Relaxed structures: CaCu5

In CaCu5, every Cu atom was replaced by Pd or Pt. Each began in the structure of CaCu5, and the atoms and the lattice relaxed within its symmetry.

CaPd5 (P6/mmm), held on the lattice of CaCu5, relaxed in PBEsol (VASP):
{"group": "P6/mmm", "cell": {"a": 5.031, "c": 3.983}, "sites": [["Ca", "1a", 0, 0, 0], ["Pd", "2c", "1/3", "2/3", 0], ["Pd", "3g", 0, 0.5, 0.5]]}
